Relaxed structures: ZrF4

Films of ZrF4 with (001) faces were cut to different thicknesses. Each has the bulk's composition, and bare surfaces. The in-plane lattice was held at the bulk's, and all atoms relaxed.

ZrF4 (P21/c), relaxed in HSE06 (VASP):
{"group": "P2_1/c", "cell": {"a": 5.596, "b": 5.613, "c": 7.985, "beta": 105.59}, "sites": [["F", "4e", 0.006, 0.0436, 0.7101], ["F", "4e", 0.1407, 0.6554, 0.5192], ["F", "4e", 0.3086, 0.2367, 0.4522], ["F", "4e", 0.4855, 0.0475, 0.7365], ["Zr", "4e", 0.2118, 0.1643, 0.1704]]}

ZrF4 (P21/c), relaxed in PBEsol (VASP):
{"group": "P2_1/c", "cell": {"a": 5.579, "b": 5.6, "c": 7.956, "beta": 105.88}, "sites": [["F", "4e", 0.0051, 0.0413, 0.7084], ["F", "4e", 0.1415, 0.6573, 0.5206], ["F", "4e", 0.3119, 0.2392, 0.4519], ["F", "4e", 0.4836, 0.0448, 0.7352], ["Zr", "4e", 0.2115, 0.1655, 0.1701]]}

ZrF4 (P21/c), relaxed in r2SCAN (VASP):
{"group": "P2_1/c", "cell": {"a": 5.588, "b": 5.602, "c": 7.982, "beta": 106.13}, "sites": [["F", "4e", 0.004, 0.0392, 0.7082], ["F", "4e", 0.1414, 0.6581, 0.522], ["F", "4e", 0.3143, 0.2422, 0.4518], ["F", "4e", 0.4811, 0.0412, 0.7338], ["Zr", "4e", 0.212, 0.1679, 0.1701]]}

The (001) surface of ZrF4 (P21/c), 3.8 Å film, relaxed in HSE06 (VASP):
10
Lattice="5.596 0 0 0 5.6121 0 0 0 16.5148" pbc="T T F"
F 3.04 1.409 6.417
F 0.243 2.563 6.701
F 4.469 5.041 7.645
F 1.573 5.065 7.643
Zr 3.031 0.85 8.235
Zr 0.235 3.656 8.28
F 4.393 2.235 8.87
F 1.693 2.259 8.871
F 3.023 5.369 9.814
F 0.226 4.216 10.098

The (001) surface of ZrF4 (P21/c), 3.8 Å film, relaxed in PBEsol (VASP):
10
Lattice="5.579 0 0 0 5.5999 0 0 0 16.5148" pbc="T T F"
F 3.029 1.392 6.401
F 0.241 2.518 6.737
F 4.463 5.048 7.621
F 1.562 5.07 7.62
Zr 3.022 0.868 8.233
Zr 0.234 3.668 8.282
F 4.372 2.249 8.894
F 1.694 2.27 8.895
F 3.014 5.318 9.777
F 0.226 4.192 10.114

The (001) surface of ZrF4 (P21/c), 3.8 Å film, relaxed in r2SCAN (VASP):
10
Lattice="5.588 0 0 0 5.6017 0 0 0 16.5148" pbc="T T F"
F 3.035 1.46 6.428
F 0.243 2.479 6.746
F 4.466 5.042 7.601
F 1.57 5.061 7.6
Zr 3.027 0.858 8.24
Zr 0.234 3.659 8.275
F 4.383 2.241 8.913
F 1.691 2.26 8.915
F 3.018 5.28 9.769
F 0.226 4.261 10.086

The (001) surface of ZrF4 (P21/c), 7.7 Å film, relaxed in HSE06 (VASP):
20
Lattice="5.596 0 0 0 5.6121 0 0 0 20.3428" pbc="T T F"
F 5.511 3.807 6.024
F 3.066 0.974 6.813
Zr 0.032 3.769 7.891
F 1.717 4.9 7.92
F 1.235 2.164 8.129
F 3.924 2.784 8.25
F 4.703 5.528 8.349
Zr 2.855 0.874 8.708
F 0.467 3.937 9.977
F 3.027 4.805 10.132
F 1.327 0.807 10.211
F 3.887 1.675 10.366
Zr 1.499 4.738 11.634
F 5.247 0.084 11.994
F 0.43 2.829 12.092
F 3.119 3.448 12.214
F 2.637 0.712 12.422
Zr 4.323 1.843 12.451
F 1.289 4.638 13.53
F 4.439 1.805 14.319

The (001) surface of ZrF4 (P21/c), 7.7 Å film, relaxed in PBEsol (VASP):
20
Lattice="5.579 0 0 0 5.5999 0 0 0 20.3428" pbc="T T F"
F 5.488 3.82 6.037
F 3.047 0.959 6.815
Zr 0.013 3.759 7.91
F 1.714 4.87 7.934
F 1.203 2.14 8.127
F 3.87 2.793 8.242
F 4.699 5.534 8.361
Zr 2.837 0.87 8.715
F 0.455 3.915 9.992
F 3.032 4.796 10.131
F 1.309 0.804 10.212
F 3.886 1.685 10.351
Zr 1.504 4.729 11.628
F 5.222 0.066 11.982
F 0.471 2.806 12.101
F 3.138 3.46 12.216
F 2.627 0.73 12.408
Zr 4.328 1.841 12.432
F 1.294 4.64 13.528
F 4.432 1.78 14.305

The (001) surface of ZrF4 (P21/c), 7.7 Å film, relaxed in r2SCAN (VASP):
20
Lattice="5.588 0 0 0 5.6017 0 0 0 20.3428" pbc="T T F"
F 5.477 3.839 6.027
F 3.07 0.961 6.807
Zr 0.008 3.767 7.901
F 1.72 4.873 7.931
F 1.194 2.135 8.106
F 3.858 2.816 8.242
F 4.718 5.553 8.372
Zr 2.843 0.88 8.708
F 0.459 3.905 9.988
F 3.039 4.797 10.132
F 1.309 0.804 10.211
F 3.89 1.697 10.355
Zr 1.505 4.722 11.634
F 5.218 0.049 11.971
F 0.49 2.786 12.101
F 3.154 3.467 12.237
F 2.628 0.729 12.412
Zr 4.34 1.835 12.442
F 1.278 4.641 13.536
F 4.459 1.763 14.315

The (001) surface of ZrF4 (P21/c), 11.5 Å film, relaxed in HSE06 (VASP):
30
Lattice="5.596 0 0 0 5.6121 0 0 0 24.1707" pbc="T T F"
F 0.456 3.339 5.949
F 3.116 1.157 6.859
Zr 0.354 3.593 7.801
F 1.533 5.233 7.856
F 4.378 4.853 7.956
F 4.918 1.954 8.307
F 2.012 2.613 8.491
Zr 3.083 0.797 8.743
F 0.366 4.105 9.883
F 2.98 4.707 10.036
F 1.453 0.837 10.19
F 3.963 1.589 10.495
Zr 1.391 4.765 11.519
F 2.54 3.075 11.816
F 5.49 0.373 12.112
F 5.549 3.179 12.058
F 2.903 0.269 12.355
Zr 4.052 1.959 12.652
F 1.48 4.395 13.676
F 3.99 3.643 13.981
F 2.463 1.901 14.135
F 5.077 1.299 14.288
Zr 2.36 3.603 15.428
F 3.431 5.419 15.68
F 0.525 4.76 15.863
F 1.065 2.047 16.215
F 3.91 2.427 16.314
Zr 5.089 0.787 16.37
F 2.327 3.963 17.312
F 4.987 0.533 18.222

The (001) surface of ZrF4 (P21/c), 11.5 Å film, relaxed in PBEsol (VASP):
30
Lattice="5.579 0 0 0 5.5999 0 0 0 24.1707" pbc="T T F"
F 0.492 3.335 5.962
F 3.102 1.164 6.874
Zr 0.357 3.579 7.82
F 1.523 5.229 7.873
F 4.348 4.821 7.95
F 4.932 1.916 8.313
F 2.023 2.623 8.523
Zr 3.078 0.794 8.76
F 0.345 4.106 9.893
F 2.977 4.689 10.042
F 1.451 0.847 10.202
F 3.963 1.596 10.497
Zr 1.388 4.759 11.519
F 2.518 3.058 11.808
F 5.472 0.379 12.111
F 5.534 3.179 12.06
F 2.908 0.258 12.362
Zr 4.038 1.959 12.651
F 1.463 4.396 13.674
F 3.975 3.647 13.969
F 2.45 1.889 14.128
F 5.081 1.306 14.278
Zr 2.348 3.594 15.41
F 3.403 5.423 15.647
F 0.494 4.715 15.858
F 1.078 2.021 16.22
F 3.904 2.429 16.298
Zr 5.069 0.779 16.351
F 2.324 3.964 17.297
F 4.935 0.535 18.209

The (001) surface of ZrF4 (P21/c), 11.5 Å film, relaxed in r2SCAN (VASP):
30
Lattice="5.588 0 0 0 5.6017 0 0 0 24.1707" pbc="T T F"
F 0.501 3.314 5.954
F 3.113 1.192 6.864
Zr 0.361 3.577 7.809
F 4.344 4.812 7.925
F 1.522 5.243 7.863
F 4.966 1.895 8.312
F 2.04 2.639 8.53
Zr 3.091 0.798 8.749
F 0.333 4.121 9.882
F 2.983 4.689 10.037
F 1.459 0.852 10.204
F 3.976 1.596 10.494
Zr 1.388 4.756 11.518
F 2.517 3.049 11.808
F 5.479 0.377 12.118
F 5.544 3.178 12.052
F 2.918 0.248 12.363
Zr 4.047 1.955 12.653
F 1.459 4.397 13.677
F 3.977 3.653 13.967
F 2.452 1.888 14.134
F 5.102 1.32 14.289
Zr 2.345 3.599 15.422
F 3.395 5.439 15.641
F 0.469 4.696 15.858
F 1.091 2.011 16.246
F 3.913 2.442 16.307
Zr 5.074 0.776 16.361
F 2.322 3.993 17.307
F 4.934 0.513 18.217

The (001) surface of ZrF4 (P21/c), 15.3 Å film, relaxed in HSE06 (VASP):
40
Lattice="5.596 0 0 0 5.6121 0 0 0 27.9986" pbc="T T F"
F 0.456 3.297 5.935
F 3.114 1.146 6.855
Zr 0.355 3.565 7.785
F 1.547 5.194 7.842
F 4.384 4.833 7.93
F 4.913 1.934 8.303
F 2 2.578 8.498
Zr 3.087 0.769 8.737
F 0.348 4.087 9.864
F 2.983 4.664 10.012
F 1.455 0.792 10.186
F 3.985 1.507 10.493
Zr 1.406 4.707 11.489
F 2.585 3.038 11.791
F 0.004 3.085 12.018
F 5.504 0.302 12.145
F 2.877 0.248 12.366
Zr 4.09 1.902 12.665
F 1.457 4.326 13.648
F 4.008 3.681 13.855
F 2.524 1.931 14.143
F 5.074 1.286 14.351
Zr 2.441 3.71 15.333
F 3.655 5.364 15.632
F 1.028 5.311 15.854
F 0.932 2.527 15.981
F 3.947 2.574 16.208
Zr 5.126 0.905 16.509
F 2.547 4.105 17.505
F 5.077 4.82 17.812
F 3.549 0.948 17.986
F 0.587 1.525 18.135
Zr 3.444 4.843 19.261
F 4.531 3.034 19.501
F 1.618 3.678 19.695
F 2.148 0.779 20.068
F 4.985 0.418 20.157
Zr 0.581 2.047 20.214
F 3.418 4.466 21.144
F 0.48 2.315 22.064

The (001) surface of ZrF4 (P21/c), 15.3 Å film, relaxed in PBEsol (VASP):
40
Lattice="5.579 0 0 0 5.5999 0 0 0 27.9986" pbc="T T F"
F 0.498 3.282 5.95
F 3.126 1.156 6.874
Zr 0.378 3.551 7.804
F 4.375 4.802 7.928
F 1.558 5.19 7.855
F 4.95 1.898 8.317
F 2.034 2.591 8.531
Zr 3.103 0.767 8.757
F 0.345 4.09 9.876
F 2.998 4.648 10.024
F 1.47 0.804 10.193
F 4 1.518 10.501
Zr 1.417 4.706 11.49
F 2.578 3.025 11.789
F 0.014 3.095 12.027
F 5.51 0.322 12.146
F 2.898 0.239 12.375
Zr 4.088 1.907 12.672
F 1.453 4.329 13.645
F 4.004 3.679 13.862
F 2.507 1.921 14.137
F 5.059 1.27 14.354
Zr 2.423 3.693 15.326
F 3.614 5.361 15.624
F 1.002 5.278 15.852
F 0.919 2.505 15.972
F 3.933 2.575 16.209
Zr 5.094 0.894 16.508
F 2.512 4.082 17.498
F 5.041 4.796 17.806
F 3.514 0.952 17.975
F 0.588 1.51 18.123
Zr 3.408 4.833 19.241
F 4.478 3.009 19.468
F 1.562 3.702 19.681
F 4.953 0.41 20.144
F 2.137 0.798 20.07
Zr 0.555 2.049 20.194
F 3.386 4.444 21.125
F 0.435 2.318 22.049

The (001) surface of ZrF4 (P21/c), 15.3 Å film, relaxed in r2SCAN (VASP):
40
Lattice="5.588 0 0 0 5.6017 0 0 0 27.9986" pbc="T T F"
F 0.504 3.27 5.935
F 3.11 1.181 6.859
Zr 0.363 3.55 7.788
F 1.533 5.206 7.845
F 4.349 4.791 7.896
F 4.96 1.878 8.307
F 2.028 2.604 8.536
Zr 3.095 0.769 8.742
F 0.312 4.103 9.859
F 2.986 4.644 10.012
F 1.46 0.805 10.195
F 3.998 1.508 10.493
Zr 1.403 4.693 11.484
F 2.573 3.013 11.787
F 0.013 3.073 12.008
F 5.492 0.297 12.149
F 2.884 0.23 12.375
Zr 4.089 1.893 12.669
F 1.437 4.314 13.643
F 4.006 3.685 13.848
F 2.516 1.917 14.151
F 5.085 1.287 14.356
Zr 2.433 3.708 15.329
F 3.638 5.372 15.624
F 1.031 5.304 15.85
F 0.922 2.529 15.991
F 3.949 2.589 16.212
Zr 5.119 0.908 16.514
F 2.524 4.093 17.505
F 5.062 4.796 17.803
F 3.537 0.958 17.987
F 0.622 1.499 18.139
Zr 3.428 4.833 19.257
F 4.494 2.998 19.462
F 1.562 3.723 19.692
F 2.174 0.811 20.102
F 4.99 0.395 20.154
Zr 0.571 2.052 20.21
F 3.412 4.42 21.14
F 0.431 2.332 22.063
